Relaxed structures: VIr3

In VIr3, every Ir atom was replaced by Ru or Rh. Each began in the structure of VIr3, and the atoms and the lattice relaxed within its symmetry.

VIr3 (P63/mmc), relaxed in optB88-vdW (SIESTA):
{"group": "P6_3/mmc", "cell": {"a": 5.474, "c": 4.359}, "sites": [["Ir", "6h", 0.1678, 0.3356, 0.75], ["V", "2c", "1/3", "2/3", 0.25]]}

VRu3 (P63/mmc), relaxed in optB88-vdW (SIESTA):
{"group": "P6_3/mmc", "cell": {"a": 5.462, "c": 4.27}, "sites": [["Ru", "6h", 0.1694, 0.3389, 0.75], ["V", "2c", "1/3", "2/3", 0.25]]}

VRh3 (P63/mmc), relaxed in optB88-vdW (SIESTA):
{"group": "P6_3/mmc", "cell": {"a": 5.438, "c": 4.316}, "sites": [["Rh", "6h", 0.1678, 0.3356, 0.75], ["V", "2c", "1/3", "2/3", 0.25]]}
